Relaxed structures: Cu2In2SnSb

Biaxial strain was applied to Cu2In2SnSb in the (001) plane. Positive strain is tensile. Indices refer to the conventional cell of the ordered crystal (P-4m2). The atoms and the rest of the lattice relaxed, so that the only stress is the imposed one.

Cu2In2SnSb (P-4m2), +1.5% biaxial strain in the (001) plane, relaxed in PBEsol (GPAW):
{"group": "P-4m2", "cell": {"a": 4.568, "c": 6.253}, "sites": [["Cu", "2g", 0, 0.5, 0.248], ["In", "1c", 0.5, 0.5, 0.5], ["In", "1d", 0, 0, 0.5], ["Sb", "1a", 0, 0, 0], ["Sn", "1b", 0.5, 0.5, 0]]}

Cu2In2SnSb (P-4m2), +3% biaxial strain in the (001) plane, relaxed in PBEsol (GPAW):
{"group": "P-4m2", "cell": {"a": 4.635, "c": 6.18}, "sites": [["Cu", "2g", 0, 0.5, 0.2475], ["In", "1c", 0.5, 0.5, 0.5], ["In", "1d", 0, 0, 0.5], ["Sb", "1a", 0, 0, 0], ["Sn", "1b", 0.5, 0.5, 0]]}

Cu2In2SnSb (P-4m2), +4.5% biaxial strain in the (001) plane, relaxed in PBEsol (GPAW):
{"group": "P-4m2", "cell": {"a": 4.703, "c": 6.091}, "sites": [["Cu", "2g", 0, 0.5, 0.2464], ["In", "1c", 0.5, 0.5, 0.5], ["In", "1d", 0, 0, 0.5], ["Sb", "1a", 0, 0, 0], ["Sn", "1b", 0.5, 0.5, 0]]}

Cu2In2SnSb (P-4m2), +4.5% biaxial strain in the (001) plane, other dimensions held, relaxed in PBEsol (GPAW):
{"group": "P-4m2", "cell": {"a": 4.703, "c": 6.314}, "sites": [["Cu", "2g", 0, 0.5, 0.2459], ["In", "1c", 0.5, 0.5, 0.5], ["In", "1d", 0, 0, 0.5], ["Sb", "1a", 0, 0, 0], ["Sn", "1b", 0.5, 0.5, 0]]}
